Relaxed structures: MoReSe4

Hydrostatic pressure was applied to MoReSe4. The atoms and the lattice relaxed at each pressure.

MoReSe4 (P-6m2), at 4.5 GPa, relaxed in rev-vdW-DF2 (VASP):
{"group": "P-6m2", "cell": {"a": 3.232, "c": 12.418}, "sites": [["Mo", "1b", 0, 0, 0.5], ["Re", "1c", "1/3", "2/3", 0], ["Se", "2g", 0, 0, 0.1371], ["Se", "2h", "1/3", "2/3", 0.3635]]}
